Relaxed structures: In3Ga2Al2Sb7

In In3Ga2Al2Sb7, every Sb atom was replaced by P or As. Each began in the structure of In3Ga2Al2Sb7, and the atoms and the lattice relaxed within its symmetry.

In3Ga2Al2Sb7 (R3m), relaxed in r2SCAN (our DFT code):
{"group": "R3m", "cell": {"a": 4.474, "c": 76.761}, "sites": [["Al", "3a", 0, 0, 0.286], ["Al", "3a", 0, 0, 0.8566], ["Ga", "3a", 0, 0, 0.4275], ["Ga", "3a", 0, 0, 0.7154], ["In", "3a", 0, 0, 0.001], ["In", "3a", 0, 0, 0.1422], ["In", "3a", 0, 0, 0.5716], ["Sb", "3a", 0, 0, 0.0379], ["Sb", "3a", 0, 0, 0.1792], ["Sb", "3a", 0, 0, 0.3207], ["Sb", "3a", 0, 0, 0.462], ["Sb", "3a", 0, 0, 0.6085], ["Sb", "3a", 0, 0, 0.75], ["Sb", "3a", 0, 0, 0.8914]]}

In3Ga2Al2Sb7 (R3m), relaxed in PBEsol (our DFT code):
{"group": "R3m", "cell": {"a": 4.457, "c": 76.35}, "sites": [["Al", "3a", 0, 0, 0.286], ["Al", "3a", 0, 0, 0.8566], ["Ga", "3a", 0, 0, 0.4274], ["Ga", "3a", 0, 0, 0.7153], ["In", "3a", 0, 0, 0.001], ["In", "3a", 0, 0, 0.1422], ["In", "3a", 0, 0, 0.5717], ["Sb", "3a", 0, 0, 0.0379], ["Sb", "3a", 0, 0, 0.1792], ["Sb", "3a", 0, 0, 0.3208], ["Sb", "3a", 0, 0, 0.462], ["Sb", "3a", 0, 0, 0.6085], ["Sb", "3a", 0, 0, 0.75], ["Sb", "3a", 0, 0, 0.8914]]}

In3Ga2Al2Sb7 (R3m), relaxed in LDA (SIESTA):
{"group": "R3m", "cell": {"a": 4.434, "c": 75.97}, "sites": [["Al", "3a", 0, 0, 0.1434], ["Al", "3a", 0, 0, 0.7141], ["Ga", "3a", 0, 0, 0.2848], ["Ga", "3a", 0, 0, 0.5726], ["In", "3a", 0, 0, 0.4283], ["In", "3a", 0, 0, 0.8577], ["In", "3a", 0, 0, 0.999], ["Sb", "3a", 0, 0, 0.1086], ["Sb", "3a", 0, 0, 0.25], ["Sb", "3a", 0, 0, 0.3915], ["Sb", "3a", 0, 0, 0.5379], ["Sb", "3a", 0, 0, 0.6792], ["Sb", "3a", 0, 0, 0.8208], ["Sb", "3a", 0, 0, 0.9622]]}

In3Ga2Al2P7 (R3m), relaxed in r2SCAN (our DFT code):
{"group": "R3m", "cell": {"a": 3.995, "c": 68.735}, "sites": [["Al", "3a", 0, 0, 0.1433], ["Al", "3a", 0, 0, 0.7139], ["Ga", "3a", 0, 0, 0.2844], ["Ga", "3a", 0, 0, 0.5726], ["In", "3a", 0, 0, 0.4283], ["In", "3a", 0, 0, 0.8578], ["In", "3a", 0, 0, 0.9989], ["P", "3a", 0, 0, 0.1091], ["P", "3a", 0, 0, 0.25], ["P", "3a", 0, 0, 0.3912], ["P", "3a", 0, 0, 0.5384], ["P", "3a", 0, 0, 0.6797], ["P", "3a", 0, 0, 0.8206], ["P", "3a", 0, 0, 0.9618]]}

In3Ga2Al2P7 (R3m), relaxed in PBEsol (our DFT code):
{"group": "R3m", "cell": {"a": 3.983, "c": 68.467}, "sites": [["Al", "3a", 0, 0, 0.286], ["Al", "3a", 0, 0, 0.8566], ["Ga", "3a", 0, 0, 0.4273], ["Ga", "3a", 0, 0, 0.7155], ["In", "3a", 0, 0, 0.0011], ["In", "3a", 0, 0, 0.1422], ["In", "3a", 0, 0, 0.5717], ["P", "3a", 0, 0, 0.0382], ["P", "3a", 0, 0, 0.1794], ["P", "3a", 0, 0, 0.3204], ["P", "3a", 0, 0, 0.4616], ["P", "3a", 0, 0, 0.6088], ["P", "3a", 0, 0, 0.75], ["P", "3a", 0, 0, 0.891]]}

In3Ga2Al2As7 (R3m), relaxed in r2SCAN (our DFT code):
{"group": "R3m", "cell": {"a": 4.141, "c": 71.193}, "sites": [["Al", "3a", 0, 0, 0.286], ["Al", "3a", 0, 0, 0.8567], ["As", "3a", 0, 0, 0.038], ["As", "3a", 0, 0, 0.1795], ["As", "3a", 0, 0, 0.3203], ["As", "3a", 0, 0, 0.4618], ["As", "3a", 0, 0, 0.6088], ["As", "3a", 0, 0, 0.75], ["As", "3a", 0, 0, 0.891], ["Ga", "3a", 0, 0, 0.4275], ["Ga", "3a", 0, 0, 0.7155], ["In", "3a", 0, 0, 0.0009], ["In", "3a", 0, 0, 0.1423], ["In", "3a", 0, 0, 0.5717]]}

In3Ga2Al2As7 (R3m), relaxed in PBEsol (our DFT code):
{"group": "R3m", "cell": {"a": 4.133, "c": 70.979}, "sites": [["Al", "3a", 0, 0, 0.2859], ["Al", "3a", 0, 0, 0.8567], ["As", "3a", 0, 0, 0.038], ["As", "3a", 0, 0, 0.1795], ["As", "3a", 0, 0, 0.3204], ["As", "3a", 0, 0, 0.4619], ["As", "3a", 0, 0, 0.6088], ["As", "3a", 0, 0, 0.75], ["As", "3a", 0, 0, 0.8911], ["Ga", "3a", 0, 0, 0.4274], ["Ga", "3a", 0, 0, 0.7154], ["In", "3a", 0, 0, 0.0009], ["In", "3a", 0, 0, 0.1424], ["In", "3a", 0, 0, 0.5717]]}

In3Ga2Al2As7 (R3m), relaxed in LDA (SIESTA):
{"group": "R3m", "cell": {"a": 4.119, "c": 70.723}, "sites": [["Al", "3a", 0, 0, 0.2859], ["Al", "3a", 0, 0, 0.8566], ["As", "3a", 0, 0, 0.0379], ["As", "3a", 0, 0, 0.1795], ["As", "3a", 0, 0, 0.3204], ["As", "3a", 0, 0, 0.4619], ["As", "3a", 0, 0, 0.6088], ["As", "3a", 0, 0, 0.75], ["As", "3a", 0, 0, 0.8911], ["Ga", "3a", 0, 0, 0.4275], ["Ga", "3a", 0, 0, 0.7154], ["In", "3a", 0, 0, 0.0009], ["In", "3a", 0, 0, 0.1424], ["In", "3a", 0, 0, 0.5717]]}

In3Ga2Al2As7 (R3m), held on the lattice of In3Ga2Al2Sb7, relaxed in r2SCAN (our DFT code):
{"group": "R3m", "cell": {"a": 4.474, "c": 76.764}, "sites": [["Al", "3a", 0, 0, 0.2862], ["Al", "3a", 0, 0, 0.8573], ["As", "3a", 0, 0, 0.0375], ["As", "3a", 0, 0, 0.1796], ["As", "3a", 0, 0, 0.3203], ["As", "3a", 0, 0, 0.4623], ["As", "3a", 0, 0, 0.6086], ["As", "3a", 0, 0, 0.75], ["As", "3a", 0, 0, 0.8913], ["Ga", "3a", 0, 0, 0.4279], ["Ga", "3a", 0, 0, 0.7155], ["In", "3a", 0, 0, 0.0002], ["In", "3a", 0, 0, 0.1422], ["In", "3a", 0, 0, 0.5712]]}

In3Ga2Al2As7 (R3m), held on the lattice of In3Ga2Al2Sb7, relaxed in PBEsol (our DFT code):
{"group": "R3m", "cell": {"a": 4.457, "c": 76.35}, "sites": [["Al", "3a", 0, 0, 0.2861], ["Al", "3a", 0, 0, 0.8572], ["As", "3a", 0, 0, 0.0375], ["As", "3a", 0, 0, 0.1796], ["As", "3a", 0, 0, 0.3204], ["As", "3a", 0, 0, 0.4623], ["As", "3a", 0, 0, 0.6086], ["As", "3a", 0, 0, 0.75], ["As", "3a", 0, 0, 0.8914], ["Ga", "3a", 0, 0, 0.4279], ["Ga", "3a", 0, 0, 0.7154], ["In", "3a", 0, 0, 0.0002], ["In", "3a", 0, 0, 0.1422], ["In", "3a", 0, 0, 0.5713]]}
